SrTl2MoWO8 (R3m)

This crystal was built from BaTl2Mo2O8 (R-3m) by replacing 50% of the Mo by W in an ordered pattern, then replacing Ba by Sr.

The geometry is from HSE06 (VASP, 520 eV cutoff) under symmetry constraints. Values from r2SCAN (VASP) and the machine-learned potential PET-OMAD-S follow a separate relaxation.

Computing times, on virtual CPUs of a shared Intel Xeon server
Method | k-points | One run
HSE06 (VASP) | 3×3×3 | 26 min on 16 CPUs
r2SCAN (VASP) | 5×5×5 | 3.8 min on 6 CPUs
mBJ (VASP) | 5×5×5 | 41 min on 2 CPUs
r2SCAN50 (VASP) | 3×3×3 | 19 min on 16 CPUs
PET-OMAD-S | n/a | under 1 s on 1 CPU
One run is the wall time to compute the 13-atom cell from scratch, at fixed geometry with those k-points, plus any analysis of its bands, orbitals and charges, which differs between methods. Semilocal runs correct the energies, forces and stresses of HSE06 (VASP) for a coarse k-mesh, and a single run's time leaves them out.

A machine-learned potential finds that this structure, once disturbed, distorts and gains at least 17 meV per atom. Spin-orbit coupling is left out of the properties listed below, though the crystal holds Tl and W. The HSE06 k-mesh is coarse, which can put its gap about 0.05 eV off.

The crystal is trigonal (R3m). Its primitive cell in POSCAR format:
SrTl2MoWO8
1.0
3.0728 5.3223 0
-3.0728 5.3223 0
0 -3.5482 7.2335
O W Mo Sr Tl
8 1 1 1 2
Direct
0.3121 0.3121 0.9362
0.6871 0.6871 0.0614
0.7401 0.2661 0.7463
0.2581 0.738 0.2543
0.7401 0.7401 0.7463
0.2581 0.2581 0.2543
0.2661 0.7401 0.7463
0.738 0.2581 0.2543
0.3931 0.3931 0.1793
0.607 0.607 0.8211
0.9999 0.9999 0.9997
0.1923 0.1923 0.5769
0.8079 0.8079 0.4236

Property | HSE06 | r2SCAN | PET-OMAD-S
Band gap (eV) | 4.91 | 3.99 | n/a
Formation energy (eV/atom) | −2.043 | −2.209 | n/a
Volume per atom (Å³) | 18.20 | 17.57 | 17.22
Harmonic-mean electron mass (m_e) | n/a | 2.121 | n/a
Harmonic-mean hole mass (m_e) | n/a | 1.20 | n/a

r2SCAN50 typically makes a semiconductor's gap 2.2 eV too wide. The hybrid r2SCAN50 in the program VASP disagrees on the band gap, giving 7.41 eV.

At 0 K, PET-OMAD-S finds it unstable, with imaginary vibration at the zone centre (down to 55i cm⁻¹).